Relaxed structures: Fe2Co3Ga

Films of Fe2Co3Ga with (110) faces were cut to different thicknesses. Each has the bulk's composition, and bare surfaces. The in-plane lattice was held at the bulk's, and all atoms relaxed.

The (110) surface of Fe2Co3Ga (P4/mmm), 4.0 Å film, spin-polarized, relaxed in PBEsol (GPAW):
12
Lattice="8.4287 0 0 0 4.0115 0 0 0 14.9979" pbc="T T F"
Ga 0 2.006 6.164
Fe 2.775 2.006 6.504
Fe 5.653 2.006 6.504
Co 4.214 0 6.637
Co 1.359 0 6.665
Co 7.07 0 6.665
Co 1.359 2.006 8.333
Co 7.07 2.006 8.333
Co 4.214 2.006 8.361
Fe 2.775 0 8.494
Fe 5.653 0 8.494
Ga 0 0 8.834

The (110) surface of Fe2Co3Ga (P4/mmm), 6.0 Å film, spin-polarized, relaxed in PBEsol (GPAW):
18
Lattice="8.4287 0 0 0 4.0115 0 0 0 16.9959" pbc="T T F"
Ga 0 2.006 6.215
Fe 2.79 2.006 6.518
Fe 5.639 2.006 6.518
Co 1.426 0 6.577
Co 4.214 0 6.61
Co 7.003 0 6.577
Ga 0 0 8.498
Fe 2.795 0 8.498
Fe 5.633 0 8.498
Co 1.452 2.006 8.498
Co 4.214 2.006 8.498
Co 6.976 2.006 8.498
Co 1.426 0 10.419
Co 4.214 0 10.386
Co 7.003 0 10.419
Fe 2.79 2.006 10.478
Fe 5.639 2.006 10.478
Ga 0 2.006 10.781

The (110) surface of Fe2Co3Ga (P4/mmm), 8.0 Å film, spin-polarized, relaxed in PBEsol (GPAW):
24
Lattice="8.4287 0 0 0 4.0115 0 0 0 18.9938" pbc="T T F"
Ga 0 2.006 6.209
Fe 2.795 2.006 6.498
Fe 5.633 2.006 6.498
Co 1.422 0 6.585
Co 4.214 0 6.617
Co 7.007 0 6.585
Ga 0 0 8.512
Fe 2.801 0 8.488
Fe 5.627 0 8.488
Co 1.462 2.006 8.477
Co 4.214 2.006 8.481
Co 6.966 2.006 8.477
Co 1.462 0 10.517
Co 4.214 0 10.512
Co 6.966 0 10.517
Ga 0 2.006 10.482
Fe 2.801 2.006 10.506
Fe 5.627 2.006 10.506
Co 1.422 2.006 12.409
Co 4.214 2.006 12.377
Co 7.007 2.006 12.409
Fe 2.795 0 12.496
Fe 5.633 0 12.496
Ga 0 0 12.785
